Computed properties of Cu3HgTe4 (P-43m)

Cu3HgTe4 was built from Cu3ZnTe4 (P-43m) by replacing Zn by Hg.

r2SCAN: meta-GGA DFT (our DFT code), gave the structure
HSE06: hybrid DFT (our DFT code), relaxed for itself
PBEsol: plane-wave DFT (VASP), relaxed for itself
SevenNet-l3i5: machine-learned potential, relaxed for itself

Computing times, on virtual CPUs of a shared AMD EPYC server
Method | k-points | One run
r2SCAN (our DFT code) | 6×6×6 | 52 s on 1 CPU
r2SCAN (GPAW) | 6×6×6 | not given
PBEsol (VASP) | 6×6×6 | not given
r2SCAN+rVV10 (our DFT code) | 6×6×6 | 31 s on 1 CPU
MVS (VASP) | 6×6×6 | not given
HSE06 (our DFT code) | 5×5×5 | 57 s on 4 CPUs
SevenNet-l3i5 | n/a | under 1 s on 1 CPU
One run is the wall time to compute the 8-atom cell from scratch, at fixed geometry with those k-points, plus any analysis of its bands, orbitals and charges, which differs between methods.

HSE06 tends to make a metal's bands too wide and its moments too large, so a GGA is often nearer to measurement. The density of states is a broadened average over interpolated bands, and can be 20% or more from the value at the Fermi level itself.

Method | Formation energy (eV/atom) | Volume per atom (Å³) | Bulk modulus (GPa) | Density of states at E_F (states/eV per atom)
r2SCAN | −0.002 | 24.47 | n/a | 0.58
HSE06 | −0.028 | 24.47 | n/a | 0.41
PBEsol | 0.012 | 23.21 | n/a | 0.56
SevenNet-l3i5 | 0.003 | 24.77 | 50 | n/a

It has no band gap in r2SCAN, and the states at the Fermi level are mainly Te p and Cu d. It has none in HSE06 either.

At 0 K, SevenNet-l3i5 finds no imaginary vibration in a supercell of 64 atoms.

data_Cu3HgTe4
_symmetry_space_group_name_H-M 'P-43m'
_symmetry_Int_Tables_number 215
_cell_length_a 5.807
_cell_length_b 5.807
_cell_length_c 5.807
_cell_angle_alpha 90
_cell_angle_beta 90
_cell_angle_gamma 90
loop_
_atom_site_label
_atom_site_fract_x
_atom_site_fract_y
_atom_site_fract_z
Cu1 0 0.5 0.5
Hg1 0.5 0.5 0.5
Te1 0.2182 0.2182 0.2182